Relaxed structures: NiSi2

The amount of V in NiSi2 was varied, by putting it in place of one Si atom in cells of 60, 39 and 24 atoms. In each cell the atoms and the lattice relaxed.

V substituting for Si in NiSi2 (Fm-3m), 2.5% V, spin-polarized, relaxed in r2SCAN (our DFT code):
{"group": "I-4", "cell": {"a": 12.049, "c": 10.764}, "sites": [["Ni", "8g", 0.047, 0.6488, 0.1225], ["Ni", "8g", 0.0507, 0.1498, 0.8764], ["Ni", "8g", 0.0509, 0.6504, 0.6269], ["Ni", "8g", 0.0524, 0.1578, 0.3671], ["Ni", "8g", 0.2474, 0.249, 0.6227], ["Si", "2a", 0, 0, 0], ["Si", "2c", 0, 0.5, 0.25], ["Si", "2d", 0, 0.5, 0.75], ["Si", "4e", 0, 0, 0.253], ["Si", "4f", 0, 0.5, 0.5029], ["Si", "8g", 0.0977, 0.8042, 0.5011], ["Si", "8g", 0.0983, 0.3015, 0.4994], ["Si", "8g", 0.0995, 0.2987, 0.7494], ["Si", "8g", 0.0995, 0.7988, 0.9997], ["Si", "8g", 0.0999, 0.7986, 0.2479], ["Si", "8g", 0.1012, 0.799, 0.753], ["Si", "8g", 0.1027, 0.3036, 0.2476], ["Si", "8g", 0.1031, 0.3004, 0.999], ["V", "2b", 0, 0, 0.5]]}

V substituting for Si in NiSi2 (Fm-3m), 2.5% V, spin-polarized, relaxed in PBEsol (our DFT code):
{"group": "I-4", "cell": {"a": 12.052, "c": 10.777}, "sites": [["Ni", "8g", 0.0475, 0.6493, 0.1231], ["Ni", "8g", 0.0505, 0.6506, 0.6265], ["Ni", "8g", 0.0505, 0.1495, 0.8759], ["Ni", "8g", 0.0517, 0.1545, 0.37], ["Ni", "8g", 0.2482, 0.2485, 0.623], ["Si", "2a", 0, 0, 0], ["Si", "2c", 0, 0.5, 0.25], ["Si", "2d", 0, 0.5, 0.75], ["Si", "4e", 0, 0, 0.2535], ["Si", "4f", 0, 0.5, 0.5022], ["Si", "8g", 0.0975, 0.8041, 0.5008], ["Si", "8g", 0.099, 0.3014, 0.4994], ["Si", "8g", 0.0996, 0.7991, 0.9997], ["Si", "8g", 0.0996, 0.7987, 0.2482], ["Si", "8g", 0.0999, 0.2991, 0.7497], ["Si", "8g", 0.1013, 0.7989, 0.7529], ["Si", "8g", 0.1019, 0.3021, 0.2488], ["Si", "8g", 0.1024, 0.3004, 0.9988], ["V", "2b", 0, 0, 0.5]]}

V substituting for Si in NiSi2 (Fm-3m), 3.85% V, spin-polarized, relaxed in r2SCAN (our DFT code):
{"group": "R3", "cell": {"a": 13.738, "c": 9.333}, "sites": [["Ni", "3a", 0, 0, 0.3976], ["Ni", "9b", 0.0273, 0.4385, 0.0478], ["Ni", "9b", 0.0503, 0.8712, 0.7205], ["Ni", "9b", 0.1025, 0.7435, 0.0524], ["Ni", "9b", 0.1892, 0.0544, 0.0468], ["Si", "3a", 0, 0, 0.6407], ["Si", "9b", 0.0231, 0.4341, 0.7983], ["Si", "9b", 0.0296, 0.4372, 0.2985], ["Si", "9b", 0.0504, 0.8707, 0.4707], ["Si", "9b", 0.0507, 0.8735, 0.9717], ["Si", "9b", 0.101, 0.7442, 0.8034], ["Si", "9b", 0.1017, 0.7431, 0.3015], ["Si", "9b", 0.1764, 0.0506, 0.2978], ["Si", "9b", 0.1811, 0.0514, 0.7998], ["V", "3a", 0, 0, 0.1339]]}

V substituting for Si in NiSi2 (Fm-3m), 3.85% V, spin-polarized, relaxed in PBEsol (our DFT code):
{"group": "R3", "cell": {"a": 13.739, "c": 9.335}, "sites": [["Ni", "3a", 0, 0, 0.3933], ["Ni", "9b", 0.0274, 0.4383, 0.048], ["Ni", "9b", 0.051, 0.8718, 0.7206], ["Ni", "9b", 0.1024, 0.7435, 0.0519], ["Ni", "9b", 0.186, 0.0532, 0.0484], ["Si", "3a", 0, 0, 0.6386], ["Si", "9b", 0.023, 0.4342, 0.7984], ["Si", "9b", 0.0282, 0.4366, 0.2992], ["Si", "9b", 0.0504, 0.8737, 0.972], ["Si", "9b", 0.0505, 0.8708, 0.4708], ["Si", "9b", 0.1011, 0.7443, 0.803], ["Si", "9b", 0.102, 0.743, 0.3015], ["Si", "9b", 0.1761, 0.0506, 0.2978], ["Si", "9b", 0.1814, 0.0519, 0.7999], ["V", "3a", 0, 0, 0.1341]]}

V substituting for Si in NiSi2 (Fm-3m), 6.25% V, relaxed in r2SCAN (our DFT code):
{"group": "F-43m", "cell": {"a": 10.781}, "sites": [["Ni", "16e", 0.1247, 0.1247, 0.6247], ["Ni", "16e", 0.1264, 0.1264, 0.1264], ["Si", "4b", 0, 0, 0.5], ["Si", "4c", 0.25, 0.25, 0.25], ["Si", "4d", 0.25, 0.25, 0.75], ["Si", "24f", 0, 0, 0.2477], ["Si", "24g", 0.0002, 0.25, 0.25], ["V", "4a", 0, 0, 0]]}

V substituting for Si in NiSi2 (Fm-3m), 6.25% V, relaxed in PBEsol (our DFT code):
{"group": "F-43m", "cell": {"a": 10.784}, "sites": [["Ni", "16e", 0.1244, 0.1244, 0.6244], ["Ni", "16e", 0.1263, 0.1263, 0.1263], ["Si", "4b", 0, 0, 0.5], ["Si", "4c", 0.25, 0.25, 0.25], ["Si", "4d", 0.25, 0.25, 0.75], ["Si", "24f", 0, 0, 0.2471], ["Si", "24g", 0.0002, 0.25, 0.25], ["V", "4a", 0, 0, 0]]}

V substituting for Si in NiSi2 (Fm-3m), 6.25% V, relaxed in LDA (VASP):
{"group": "F-43m", "cell": {"a": 10.724}, "sites": [["Ni", "16e", 0.1245, 0.1245, 0.6245], ["Ni", "16e", 0.1263, 0.1263, 0.1263], ["Si", "4b", 0, 0, 0.5], ["Si", "4c", 0.25, 0.25, 0.25], ["Si", "4d", 0.25, 0.25, 0.75], ["Si", "24f", 0, 0, 0.2469], ["Si", "24g", 0.0002, 0.25, 0.25], ["V", "4a", 0, 0, 0]]}

V substituting for Si in NiSi2 (Fm-3m), 6.25% V, relaxed in HSE06 (our DFT code):
{"group": "F-43m", "cell": {"a": 10.764}, "sites": [["Ni", "16e", 0.1246, 0.1246, 0.6246], ["Ni", "16e", 0.1266, 0.1266, 0.1266], ["Si", "4b", 0, 0, 0.5], ["Si", "4c", 0.25, 0.25, 0.25], ["Si", "4d", 0.25, 0.25, 0.75], ["Si", "24f", 0, 0, 0.2473], ["Si", "24g", 0.0001, 0.25, 0.25], ["V", "4a", 0, 0, 0]]}
